Computed properties of In3S4 (R-3m)

This crystal was modelled from Bi3Te4 (R-3m) by replacing Te by S, then replacing Bi by In.

Structure relaxed by r2SCAN+rVV10 in the program VASP. Relaxed separately: rev-vdW-DF2 (VASP).

Computing times, on virtual CPUs of a shared Intel Xeon server
Method | k-points | One run
r2SCAN+rVV10 (VASP) | 11×11×3 | 3.1 min on 6 CPUs
rev-vdW-DF2 (VASP) | 11×11×3 | 2.4 min on 2 CPUs
SCAN+rVV10 (VASP) | 11×11×3 | 3.9 min on 6 CPUs
One run is the wall time to compute the 7-atom cell from scratch, at fixed geometry with those k-points, plus any analysis of its bands, orbitals and charges, which differs between methods.

The formation energy's elemental references include the S8 molecule. The density of states is a broadened average over interpolated bands, and can be 20% or more from the value at the Fermi level itself.

data_In3S4
_symmetry_space_group_name_H-M 'R-3m'
_symmetry_Int_Tables_number 166
_cell_length_a 3.845
_cell_length_b 3.845
_cell_length_c 36.467
_cell_angle_alpha 90
_cell_angle_beta 90
_cell_angle_gamma 120
loop_
_atom_site_label
_atom_site_fract_x
_atom_site_fract_y
_atom_site_fract_z
S1 0 0 0.126
S2 0 0 0.2907
In1 0 0 0
In2 0 0 0.4267

Method | Formation energy (eV/atom) | Volume per atom (Å³) | Density of states at E_F (states/eV per atom)
r2SCAN+rVV10 | −0.757 | 22.24 | 0.14
rev-vdW-DF2 | −0.634 | 22.47 | 0.16

It has no band gap in r2SCAN+rVV10, and the states at the Fermi level are mainly In s and S p.